Relaxed structures: SnS

The crystal structure of SnS was changed from Imm2 to NiAs type, rocksalt or wurtzite. The composition was held, and the atoms and the lattice relaxed within each structure's symmetry.

SnS (I4/mmm), unstable to distortion according to a learned potential, relaxed in PBEsol (VASP):
{"group": "I4/mmm", "cell": {"a": 4.037, "c": 12.59}, "sites": [["S", "4e", 0, 0, 0.345], ["Sn", "4e", 0, 0, 0.139]]}

SnS (I4/mmm), unstable to distortion according to a learned potential, relaxed in r2SCAN (GPAW):
{"group": "I4/mmm", "cell": {"a": 4.085, "c": 13.162}, "sites": [["S", "4e", 0, 0, 0.3368], ["Sn", "4e", 0, 0, 0.1417]]}

SnS (I4/mmm), unstable to distortion according to a learned potential, relaxed in mBEEF (VASP):
{"group": "I4/mmm", "cell": {"a": 4.096, "c": 13.022}, "sites": [["S", "4e", 0, 0, 0.339], ["Sn", "4e", 0, 0, 0.1409]]}

SnS (P63/mmc), unstable to distortion according to a learned potential, relaxed in PBEsol (VASP):
{"group": "P6_3/mmc", "cell": {"a": 3.874, "c": 7.309}, "sites": [["S", "2c", "1/3", "2/3", 0.25], ["Sn", "2a", 0, 0, 0]]}

SnS (P63/mmc), unstable to distortion according to a learned potential, relaxed in mBEEF (VASP):
{"group": "P6_3/mmc", "cell": {"a": 4.005, "c": 7.252}, "sites": [["S", "2c", "1/3", "2/3", 0.25], ["Sn", "2a", 0, 0, 0]]}

SnS (Fm-3m), unstable to distortion according to a learned potential, relaxed in PBEsol (VASP):
{"group": "Fm-3m", "cell": {"a": 5.741}, "sites": [["S", "4b", 0, 0, 0.5], ["Sn", "4a", 0, 0, 0]]}

SnS (Fm-3m), unstable to distortion according to a learned potential, relaxed in mBEEF (VASP):
{"group": "Fm-3m", "cell": {"a": 5.82}, "sites": [["S", "4b", 0, 0, 0.5], ["Sn", "4a", 0, 0, 0]]}

SnS (P63mc), unstable to distortion according to a learned potential, relaxed in PBEsol (VASP):
{"group": "P6_3mc", "cell": {"a": 4.842, "c": 5.819}, "sites": [["S", "2b", "1/3", "2/3", 0.4239], ["Sn", "2b", "1/3", "2/3", 0.9521]]}

SnS (P63mc), unstable to distortion according to a learned potential, relaxed in r2SCAN (GPAW):
{"group": "P6_3mc", "cell": {"a": 4.894, "c": 5.934}, "sites": [["S", "2b", "1/3", "2/3", 0.413], ["Sn", "2b", "1/3", "2/3", 0.963]]}

SnS (P63mc), unstable to distortion according to a learned potential, relaxed in mBEEF (VASP):
{"group": "P6_3mc", "cell": {"a": 4.913, "c": 5.983}, "sites": [["S", "2b", "1/3", "2/3", 0.4113], ["Sn", "2b", "1/3", "2/3", 0.9647]]}
